Relaxed structures: Ba4O3

Hydrostatic pressure was applied to Ba4O3. The atoms and the lattice relaxed at each pressure.

Ba4O3 (R-3m), relaxed in PBEsol (VASP):
{"group": "R-3m", "cell": {"a": 3.894, "c": 40.213}, "sites": [["Ba", "6c", 0, 0, 0.114], ["Ba", "6c", 0, 0, 0.3712], ["O", "3a", 0, 0, 0], ["O", "6c", 0, 0, 0.251]]}

Ba4O3 (R-3m), at 1 GPa, relaxed in r2SCAN (VASP):
{"group": "R-3m", "cell": {"a": 3.919, "c": 40.401}, "sites": [["Ba", "6c", 0, 0, 0.1146], ["Ba", "6c", 0, 0, 0.3715], ["O", "3a", 0, 0, 0], ["O", "6c", 0, 0, 0.2516]]}

Ba4O3 (R-3m), at 1 GPa, relaxed in PBEsol (VASP):
{"group": "R-3m", "cell": {"a": 3.867, "c": 39.841}, "sites": [["Ba", "6c", 0, 0, 0.1148], ["Ba", "6c", 0, 0, 0.3716], ["O", "3a", 0, 0, 0], ["O", "6c", 0, 0, 0.2506]]}

Ba4O3 (R-3m), at 2 GPa, relaxed in r2SCAN (VASP):
{"group": "R-3m", "cell": {"a": 3.893, "c": 40.112}, "sites": [["Ba", "6c", 0, 0, 0.1151], ["Ba", "6c", 0, 0, 0.3717], ["O", "3a", 0, 0, 0], ["O", "6c", 0, 0, 0.2514]]}

Ba4O3 (R-3m), at 2 GPa, relaxed in PBEsol (VASP):
{"group": "R-3m", "cell": {"a": 3.843, "c": 39.534}, "sites": [["Ba", "6c", 0, 0, 0.1154], ["Ba", "6c", 0, 0, 0.3718], ["O", "3a", 0, 0, 0], ["O", "6c", 0, 0, 0.2503]]}

Ba4O3 (R-3m), at 4 GPa, relaxed in r2SCAN (VASP):
{"group": "R-3m", "cell": {"a": 3.847, "c": 39.62}, "sites": [["Ba", "6c", 0, 0, 0.116], ["Ba", "6c", 0, 0, 0.3721], ["O", "3a", 0, 0, 0], ["O", "6c", 0, 0, 0.2508]]}

Ba4O3 (R-3m), at 4 GPa, relaxed in PBEsol (VASP):
{"group": "R-3m", "cell": {"a": 3.798, "c": 39.013}, "sites": [["Ba", "6c", 0, 0, 0.1165], ["Ba", "6c", 0, 0, 0.3723], ["O", "3a", 0, 0, 0], ["O", "6c", 0, 0, 0.2497]]}
